Relaxed structures: Cs2Pb2Cl3I3

In Cs2Pb2Cl3I3, every Pb atom was replaced by Ge, Sr, Cd or Sn. Each began in the structure of Cs2Pb2Cl3I3, and the atoms and the lattice relaxed within its symmetry.

Cs2Cd2Cl3I3 (P-4m2), held on the lattice of Cs2Pb2Cl3I3, relaxed in PBE:
{"group": "P-4m2", "cell": {"a": 6.098, "c": 12.252}, "sites": [["Cd", "2e", 0, 0, 0.2202], ["Cl", "1a", 0, 0, 0], ["Cl", "2g", 0, 0.5, 0.7857], ["Cs", "1b", 0.5, 0.5, 0], ["Cs", "1c", 0.5, 0.5, 0.5], ["I", "1d", 0, 0, 0.5], ["I", "2g", 0, 0.5, 0.2483]]}
